Relaxed structures: V6IrGa

In V6IrGa, one Ga atom in 4 was replaced by Li or Ge. All runs used one cell of 32 atoms, in which the atoms and the lattice relaxed.

V6IrGa (Pm-3), relaxed in r2SCAN+rVV10:
{"group": "Pm-3", "cell": {"a": 4.739}, "sites": [["Ga", "1b", 0.5, 0.5, 0.5], ["Ir", "1a", 0, 0, 0], ["V", "6f", 0, 0.5, 0.2468]]}

V6IrGa (Pm-3), relaxed in HISS:
{"group": "Pm-3", "cell": {"a": 4.71}, "sites": [["Ga", "1b", 0.5, 0.5, 0.5], ["Ir", "1a", 0, 0, 0], ["V", "6f", 0, 0.5, 0.246]]}

V6IrGa (Pm-3), relaxed in HSE06:
{"group": "Pm-3", "cell": {"a": 4.729}, "sites": [["Ga", "1b", 0.5, 0.5, 0.5], ["Ir", "1a", 0, 0, 0], ["V", "6f", 0, 0.5, 0.2462]]}

Li substituting for Ga in V6IrGa (Pm-3), 1 in 4, relaxed in r2SCAN:
{"group": "Im-3", "cell": {"a": 9.492}, "sites": [["Ga", "6b", 0, 0, 0.5], ["Ir", "8c", 0.25, 0.25, 0.25], ["Li", "2a", 0, 0, 0], ["V", "24g", 0, 0.1256, 0.2509], ["V", "24g", 0, 0.373, 0.2498]]}

Li substituting for Ga in V6IrGa (Pm-3), 1 in 4, relaxed in PBEsol:
{"group": "Im-3", "cell": {"a": 9.437}, "sites": [["Ga", "6b", 0, 0, 0.5], ["Ir", "8c", 0.25, 0.25, 0.25], ["Li", "2a", 0, 0, 0], ["V", "24g", 0, 0.1258, 0.2507], ["V", "24g", 0, 0.3728, 0.2499]]}

Li substituting for Ga in V6IrGa (Pm-3), 1 in 4, relaxed in r2SCAN+rVV10:
{"group": "Im-3", "cell": {"a": 9.469}, "sites": [["Ga", "6b", 0, 0, 0.5], ["Ir", "8c", 0.25, 0.25, 0.25], ["Li", "2a", 0, 0, 0], ["V", "24g", 0, 0.1255, 0.2508], ["V", "24g", 0, 0.3731, 0.2499]]}

Li substituting for Ga in V6IrGa (Pm-3), 1 in 4, relaxed in HISS:
{"group": "Im-3", "cell": {"a": 9.407}, "sites": [["Ga", "6b", 0, 0, 0.5], ["Ir", "8c", 0.25, 0.25, 0.25], ["Li", "2a", 0, 0, 0], ["V", "24g", 0, 0.1256, 0.251], ["V", "24g", 0, 0.373, 0.2497]]}

Li substituting for Ga in V6IrGa (Pm-3), 1 in 4, relaxed in HSE06:
{"group": "Im-3", "cell": {"a": 9.443}, "sites": [["Ga", "6b", 0, 0, 0.5], ["Ir", "8c", 0.25, 0.25, 0.25], ["Li", "2a", 0, 0, 0], ["V", "24g", 0, 0.1252, 0.2507], ["V", "24g", 0, 0.373, 0.2497]]}

Ge substituting for Ga in V6IrGa (Pm-3), 1 in 4, relaxed in r2SCAN:
{"group": "Im-3", "cell": {"a": 9.501}, "sites": [["Ga", "6b", 0, 0, 0.5], ["Ge", "2a", 0, 0, 0], ["Ir", "8c", 0.25, 0.25, 0.25], ["V", "24g", 0, 0.1268, 0.2487], ["V", "24g", 0, 0.3736, 0.2501]]}

Ge substituting for Ga in V6IrGa (Pm-3), 1 in 4, relaxed in PBEsol:
{"group": "Im-3", "cell": {"a": 9.445}, "sites": [["Ga", "6b", 0, 0, 0.5], ["Ge", "2a", 0, 0, 0], ["Ir", "8c", 0.25, 0.25, 0.25], ["V", "24g", 0, 0.1269, 0.2487], ["V", "24g", 0, 0.3736, 0.2501]]}

Ge substituting for Ga in V6IrGa (Pm-3), 1 in 4, relaxed in r2SCAN+rVV10:
{"group": "Im-3", "cell": {"a": 9.477}, "sites": [["Ga", "6b", 0, 0, 0.5], ["Ge", "2a", 0, 0, 0], ["Ir", "8c", 0.25, 0.25, 0.25], ["V", "24g", 0, 0.1268, 0.2488], ["V", "24g", 0, 0.3737, 0.2501]]}

Ge substituting for Ga in V6IrGa (Pm-3), 1 in 4, relaxed in HISS:
{"group": "Im-3", "cell": {"a": 9.418}, "sites": [["Ga", "6b", 0, 0, 0.5], ["Ge", "2a", 0, 0, 0], ["Ir", "8c", 0.25, 0.25, 0.25], ["V", "24g", 0, 0.1271, 0.2483], ["V", "24g", 0, 0.373, 0.2501]]}

Ge substituting for Ga in V6IrGa (Pm-3), 1 in 4, relaxed in HSE06:
{"group": "Im-3", "cell": {"a": 9.455}, "sites": [["Ga", "6b", 0, 0, 0.5], ["Ge", "2a", 0, 0, 0], ["Ir", "8c", 0.25, 0.25, 0.25], ["V", "24g", 0, 0.1271, 0.2484], ["V", "24g", 0, 0.3733, 0.2502]]}
